Relaxed structures: Ti3V2Ge3

In Ti3V2Ge3, one V atom in 8 was replaced by Fe or W. All runs used one cell of 32 atoms, in which the atoms and the lattice relaxed.

Ti3V2Ge3 (P63/mcm), relaxed in PBE (VASP):
{"group": "P6_3/mcm", "cell": {"a": 7.465, "c": 5.056}, "sites": [["Ge", "6g", 0, 0.3941, 0.25], ["Ti", "6g", 0, 0.2486, 0.75], ["V", "4d", "1/3", "2/3", 0]]}

Fe substituting for V in Ti3V2Ge3 (P63/mcm), 1 in 8, spin-polarized, relaxed in PBE (VASP):
{"group": "P312", "cell": {"a": 7.45, "c": 10.107}, "sites": [["Fe", "1c", "1/3", "2/3", 0], ["Ge", "6l", 0.0016, 0.3959, 0.8762], ["Ge", "6l", 0.3941, 0.0004, 0.3756], ["Ti", "6l", 0.0004, 0.2487, 0.6263], ["Ti", "6l", 0.2487, 0.0012, 0.1258], ["V", "1d", "1/3", "2/3", 0.5], ["V", "1e", "2/3", "1/3", 0], ["V", "1f", "2/3", "1/3", 0.5], ["V", "2h", "1/3", "2/3", 0.2515], ["V", "2i", "2/3", "1/3", 0.25]]}

W substituting for V in Ti3V2Ge3 (P63/mcm), 1 in 8, relaxed in PBE (VASP):
{"group": "P312", "cell": {"a": 7.478, "c": 10.151}, "sites": [["Ge", "6l", 0.3938, 0.0005, 0.375], ["Ge", "6l", 0.3942, 0.0042, 0.8724], ["Ti", "6l", 0.0003, 0.2489, 0.6241], ["Ti", "6l", 0.0017, 0.2515, 0.1238], ["V", "1d", "1/3", "2/3", 0.5], ["V", "1e", "2/3", "1/3", 0], ["V", "1f", "2/3", "1/3", 0.5], ["V", "2h", "1/3", "2/3", 0.253], ["V", "2i", "2/3", "1/3", 0.2508], ["W", "1c", "1/3", "2/3", 0]]}
